Ta2Nb3 (I4/mmm)

Ta2Nb3 was built from Ta2Mo3 (I4/mmm) by replacing Mo by Nb.

Structure relaxed by r2SCAN in our DFT code. Relaxed separately: the hybrid HSE06 (our DFT code), PBEsol (our DFT code) and the machine-learned potential PET-OMat-S.

Computing times, on virtual CPUs of a shared AMD EPYC server
Method | k-points | One run
r2SCAN (our DFT code) | 11×11×11 | 50 s on 1 CPU
PBEsol (our DFT code) | 11×11×11 | 37 s on 1 CPU
mBEEF (VASP) | 11×11×11 | not given
r2SCAN+SOC (our DFT code) | 11×11×11 | 52 s on 2 CPUs
HSE06 (our DFT code) | 9×9×9 | 35 s on 8 CPUs
HSEsol (our DFT code) | 9×9×9 | 35 s on 8 CPUs
PET-OMat-S | n/a | under 1 s on 1 CPU
One run is the wall time to compute the 5-atom cell from scratch, at fixed geometry with those k-points, plus any analysis of its bands, orbitals and charges, which differs between methods.

HSE06 tends to make a metal's bands too wide and its moments too large, so a GGA is often nearer to measurement. The density of states is a broadened average over interpolated bands, and can be 20% or more from the value at the Fermi level itself.

The crystal is tetragonal (I4/mmm). Its primitive cell in fractional coordinates:
a, b, c = 3.307, 3.307, 8.572 Å; α, β, γ = 101.12°, 78.88°, 90°
Nb 0 0 0
Nb 0.2007 0.7993 0.5986
Nb 0.7993 0.2007 0.4014
Ta 0.4001 0.5999 0.1998
Ta 0.5999 0.4001 0.8002

Property | r2SCAN | HSE06 | PBEsol | PET-OMat-S
Formation energy (eV/atom) | 0.002 | 0.001 | −0.001 | 0.003
Volume per atom (Å³) | 18.04 | 17.92 | 17.59 | 18.27
Bulk modulus (GPa) | 186 | 190 | 192 | 175
Density of states at E_F (states/eV per atom) | 1.42 | 1.16 | 1.45 | n/a
Shear modulus (GPa) | 46 | 46 | 49 | 13
Debye temperature from elasticity (K) | 254 | 252 | 261 | 137
Highest phonon at Γ (cm⁻¹) | n/a | 202 | 202 | 189

It has no band gap in r2SCAN, and the states at the Fermi level are mainly Nb d and Ta d. It has none in HSE06 or HSEsol either.

At 0 K, PBEsol finds no imaginary vibration at the zone centre.